Crystal record: Ba4CuPdO6 (C2/m)

This crystal was derived from Ba2CuO3 (Immm) by replacing 50% of the Cu by Co in an ordered pattern, then replacing Co by Pd.

The geometry is from r2SCAN (our DFT code, 500 eV cutoff) under symmetry constraints. Single-point runs followed with LDA+U (VASP; U = 5 eV on Co d, U = 5.2 eV on Cu d). Values from the hybrid HSE06 (our DFT code) and PBEsol (our DFT code) follow a separate relaxation.

Computing times, on virtual CPUs of a shared AMD EPYC server
Method | k-points | One run
r2SCAN (our DFT code) | 6×5×6 | 94 s on 1 CPU
PBEsol (our DFT code) | 6×5×6 | 80 s on 1 CPU
LDA+U (VASP) | 6×5×6 | not given
mTASK (VASP) | 6×5×6 | not given
r2SCAN+rVV10 (our DFT code) | 6×5×6 | 57 s on 1 CPU
HSE06 (our DFT code) | 6×5×6 | 74 s on 6 CPUs
PBEsol+DMFT (w2dynamics) | 6×6×6 | not given
One run is the wall time to compute the 12-atom cell from scratch, at fixed geometry with those k-points, plus any analysis of its bands, orbitals and charges, which differs between methods. DMFT's k-points and times are for primitive cells, which can have fewer atoms, and one run covers its bands and all the iterations of its loop.

HSE06 tends to make a metal's bands too wide and its moments too large, so a GGA is often nearer to measurement. The density of states is a broadened average over interpolated bands, and can be 20% or more from the value at the Fermi level itself.

The crystal is monoclinic, C2/m (No. 12), with a = 5.599 Å, b = 13.222 Å, c = 5.602 Å, β = 93.8°. Its sites are O 4i (0.252, 0, 0.739), 4h (0, 0.3549, 1/2), 4g (0, 0.1567, 0); Pd 2a (0, 0, 0); Cu 2d (0, 1/2, 1/2); Ba 4h (0, 0.1463, 1/2), 4g (0, 0.3559, 0).

At 0 K, r2SCAN finds no imaginary vibration at the zone centre.

Property | Method and value
Formation energy (eV/atom) | r2SCAN gives −2.189, HSE06 gives −1.989, PBEsol gives −2.054
Volume per atom (Å³) | r2SCAN gives 17.24, HSE06 gives 17.17, PBEsol gives 16.75
Bulk modulus (GPa) | PBEsol gives 95
Density of states within 0.4 eV of E_F (states/eV per atom) | r2SCAN gives 0.18, HSE06 gives 0.12, PBEsol gives 0.31, LDA+U gives 0.37
Shear modulus (GPa) | PBEsol gives 44
Debye temperature from elasticity (K) | PBEsol gives 332
Highest phonon at Γ (cm⁻¹) | r2SCAN gives 481, PBEsol gives 484

It has no band gap in r2SCAN. It has none in HSE06 either. Dynamical mean-field theory (PBEsol+DMFT in w2dynamics; U = 9.4 eV and J = 0.98 eV on Cu d; a static U of 8 eV on O p) describes the paramagnet at 600 K. Such results depend on U and J, and a gap is typically 0.6 eV off. The paramagnet is an insulator, whose states are 5% Cu d just below the gap and 48% just above. It has a gap of about 1.1 eV and unscreened d moments of up to 0.7 μB.